Relaxed structures: MgPb2S2Se

Biaxial strain was applied to MgPb2S2Se in the (100) plane. Positive strain is tensile. Indices refer to the conventional cell of the ordered crystal (Imm2). The atoms and the rest of the lattice relaxed, so that the only stress is the imposed one.

MgPb2S2Se (Imm2), unstable to distortion according to a learned potential, relaxed in PBE (GPAW):
{"group": "Imm2", "cell": {"a": 4.046, "b": 5.964, "c": 12.511}, "sites": [["Mg", "2a", 0, 0, 0.9918], ["Pb", "2a", 0, 0, 0.3382], ["Pb", "2a", 0, 0, 0.6665], ["S", "2b", 0, 0.5, 0.0017], ["S", "2b", 0, 0.5, 0.3579], ["Se", "2b", 0, 0.5, 0.6439]]}

MgPb2S2Se (Imm2), +0.5% biaxial strain in the (100) plane, relaxed in PBE (GPAW):
{"group": "Imm2", "cell": {"a": 4.032, "b": 5.994, "c": 12.574}, "sites": [["Mg", "2a", 0, 0, 0.9917], ["Pb", "2a", 0, 0, 0.3383], ["Pb", "2a", 0, 0, 0.666], ["S", "2b", 0, 0.5, 0.0018], ["S", "2b", 0, 0.5, 0.3582], ["Se", "2b", 0, 0.5, 0.644]]}

MgPb2S2Se (Imm2), +1% biaxial strain in the (100) plane, relaxed in PBE (GPAW):
{"group": "Imm2", "cell": {"a": 4.019, "b": 6.024, "c": 12.637}, "sites": [["Mg", "2a", 0, 0, 0.9916], ["Pb", "2a", 0, 0, 0.3384], ["Pb", "2a", 0, 0, 0.6656], ["S", "2b", 0, 0.5, 0.0018], ["S", "2b", 0, 0.5, 0.3584], ["Se", "2b", 0, 0.5, 0.6441]]}

MgPb2S2Se (Imm2), +1.5% biaxial strain in the (100) plane, relaxed in PBE (GPAW):
{"group": "Imm2", "cell": {"a": 4.007, "b": 6.053, "c": 12.699}, "sites": [["Mg", "2a", 0, 0, 0.9916], ["Pb", "2a", 0, 0, 0.3386], ["Pb", "2a", 0, 0, 0.6652], ["S", "2b", 0, 0.5, 0.0018], ["S", "2b", 0, 0.5, 0.3587], ["Se", "2b", 0, 0.5, 0.6442]]}

MgPb2S2Se (Imm2), +1.5% biaxial strain in the (100) plane, other dimensions held, relaxed in PBE (GPAW):
{"group": "Imm2", "cell": {"a": 4.046, "b": 6.053, "c": 12.699}, "sites": [["Mg", "2a", 0, 0, 0.9914], ["Pb", "2a", 0, 0, 0.3386], ["Pb", "2a", 0, 0, 0.6647], ["S", "2b", 0, 0.5, 0.0019], ["S", "2b", 0, 0.5, 0.359], ["Se", "2b", 0, 0.5, 0.6445]]}
